Relaxed structures: LiRuGa2

In LiRuGa2, one Li atom in 8 was replaced by Zn or Ag. All runs used one cell of 32 atoms, in which the atoms and the lattice relaxed.

Zn substituting for Li in LiRuGa2 (Fm-3m), 1 in 8, relaxed in PBE (GPAW):
{"group": "Fm-3m", "cell": {"a": 12.165}, "sites": [["Ga", "32f", 0.1221, 0.1221, 0.1221], ["Ga", "32f", 0.1299, 0.1299, 0.3701], ["Li", "4a", 0, 0, 0], ["Li", "24d", 0, 0.25, 0.25], ["Ru", "8c", 0.25, 0.25, 0.25], ["Ru", "24e", 0, 0, 0.2602], ["Zn", "4b", 0, 0, 0.5]]}

Ag substituting for Li in LiRuGa2 (Fm-3m), 1 in 8, relaxed in PBE (GPAW):
{"group": "Fm-3m", "cell": {"a": 12.184}, "sites": [["Ag", "4b", 0, 0, 0.5], ["Ga", "32f", 0.1218, 0.1218, 0.1218], ["Ga", "32f", 0.1294, 0.1294, 0.3706], ["Li", "4a", 0, 0, 0], ["Li", "24d", 0, 0.25, 0.25], ["Ru", "8c", 0.25, 0.25, 0.25], ["Ru", "24e", 0, 0, 0.2564]]}
